Relaxed structures: Cu2Al3

In Cu2Al3, one Cu atom in 12 was replaced by Co, Pd or Sn. All runs used one cell of 30 atoms, in which the atoms and the lattice relaxed.

Co substituting for Cu in Cu2Al3 (P-3m1), 1 in 12, relaxed in r2SCAN (VASP):
{"group": "P31m", "cell": {"a": 7.108, "c": 9.872}, "sites": [["Al", "1a", 0, 0, 0.171], ["Al", "1a", 0, 0, 0.6819], ["Al", "2b", "1/3", "2/3", 0.1754], ["Al", "2b", "1/3", "2/3", 0.6793], ["Al", "3c", 0, 0.3262, 0.9908], ["Al", "3c", 0, 0.332, 0.5019], ["Al", "3c", 0, 0.6672, 0.3235], ["Al", "3c", 0, 0.6778, 0.8265], ["Co", "1a", 0, 0, 0.9264], ["Cu", "1a", 0, 0, 0.4208], ["Cu", "2b", "1/3", "2/3", 0.4234], ["Cu", "2b", "1/3", "2/3", 0.924], ["Cu", "3c", 0, 0.6619, 0.0775], ["Cu", "3c", 0, 0.6655, 0.5783]]}

Co substituting for Cu in Cu2Al3 (P-3m1), 1 in 12, relaxed in PBEsol (VASP):
{"group": "P31m", "cell": {"a": 7.108, "c": 9.87}, "sites": [["Al", "1a", 0, 0, 0.1714], ["Al", "1a", 0, 0, 0.6821], ["Al", "2b", "1/3", "2/3", 0.1761], ["Al", "2b", "1/3", "2/3", 0.68], ["Al", "3c", 0, 0.3263, 0.9908], ["Al", "3c", 0, 0.332, 0.502], ["Al", "3c", 0, 0.6674, 0.3229], ["Al", "3c", 0, 0.6776, 0.8259], ["Co", "1a", 0, 0, 0.9269], ["Cu", "1a", 0, 0, 0.4217], ["Cu", "2b", "1/3", "2/3", 0.4244], ["Cu", "2b", "1/3", "2/3", 0.925], ["Cu", "3c", 0, 0.6616, 0.0766], ["Cu", "3c", 0, 0.6654, 0.5774]]}

Pd substituting for Cu in Cu2Al3 (P-3m1), 1 in 12, relaxed in r2SCAN (VASP):
{"group": "P31m", "cell": {"a": 7.139, "c": 9.966}, "sites": [["Al", "1a", 0, 0, 0.1781], ["Al", "1a", 0, 0, 0.6728], ["Al", "2b", "1/3", "2/3", 0.1743], ["Al", "2b", "1/3", "2/3", 0.6757], ["Al", "3c", 0, 0.3323, 0.5005], ["Al", "3c", 0, 0.3372, 0], ["Al", "3c", 0, 0.6632, 0.8243], ["Al", "3c", 0, 0.6666, 0.3244], ["Cu", "1a", 0, 0, 0.4205], ["Cu", "2b", "1/3", "2/3", 0.4208], ["Cu", "2b", "1/3", "2/3", 0.9203], ["Cu", "3c", 0, 0.6649, 0.5784], ["Cu", "3c", 0, 0.6656, 0.0804], ["Pd", "1a", 0, 0, 0.9222]]}

Pd substituting for Cu in Cu2Al3 (P-3m1), 1 in 12, relaxed in PBEsol (VASP):
{"group": "P31m", "cell": {"a": 7.138, "c": 9.958}, "sites": [["Al", "1a", 0, 0, 0.1787], ["Al", "1a", 0, 0, 0.6736], ["Al", "2b", "1/3", "2/3", 0.1749], ["Al", "2b", "1/3", "2/3", 0.6763], ["Al", "3c", 0, 0.3324, 0.5005], ["Al", "3c", 0, 0.3371, 0.9999], ["Al", "3c", 0, 0.6636, 0.8238], ["Al", "3c", 0, 0.6665, 0.3238], ["Cu", "1a", 0, 0, 0.4217], ["Cu", "2b", "1/3", "2/3", 0.4218], ["Cu", "2b", "1/3", "2/3", 0.9212], ["Cu", "3c", 0, 0.6651, 0.5774], ["Cu", "3c", 0, 0.6657, 0.0794], ["Pd", "1a", 0, 0, 0.9234]]}

Sn substituting for Cu in Cu2Al3 (P-3m1), 1 in 12, relaxed in r2SCAN (VASP):
{"group": "P31m", "cell": {"a": 7.134, "c": 10.427}, "sites": [["Al", "1a", 0, 0, 0.1649], ["Al", "1a", 0, 0, 0.625], ["Al", "2b", "1/3", "2/3", 0.1852], ["Al", "2b", "1/3", "2/3", 0.6748], ["Al", "3c", 0, 0.3253, 0.4918], ["Al", "3c", 0, 0.3289, 0.0193], ["Al", "3c", 0, 0.6234, 0.8253], ["Al", "3c", 0, 0.6625, 0.3286], ["Cu", "1a", 0, 0, 0.3922], ["Cu", "2b", "1/3", "2/3", 0.4263], ["Cu", "2b", "1/3", "2/3", 0.9324], ["Cu", "3c", 0, 0.6516, 0.581], ["Cu", "3c", 0, 0.657, 0.0913], ["Sn", "1a", 0, 0, 0.8685]]}

Sn substituting for Cu in Cu2Al3 (P-3m1), 1 in 12, relaxed in PBEsol (VASP):
{"group": "P31m", "cell": {"a": 7.125, "c": 10.46}, "sites": [["Al", "1a", 0, 0, 0.1651], ["Al", "1a", 0, 0, 0.6252], ["Al", "2b", "1/3", "2/3", 0.1861], ["Al", "2b", "1/3", "2/3", 0.6748], ["Al", "3c", 0, 0.325, 0.4916], ["Al", "3c", 0, 0.328, 0.0196], ["Al", "3c", 0, 0.6219, 0.8249], ["Al", "3c", 0, 0.6625, 0.328], ["Cu", "1a", 0, 0, 0.3921], ["Cu", "2b", "1/3", "2/3", 0.4272], ["Cu", "2b", "1/3", "2/3", 0.9345], ["Cu", "3c", 0, 0.6513, 0.58], ["Cu", "3c", 0, 0.6566, 0.0908], ["Sn", "1a", 0, 0, 0.868]]}
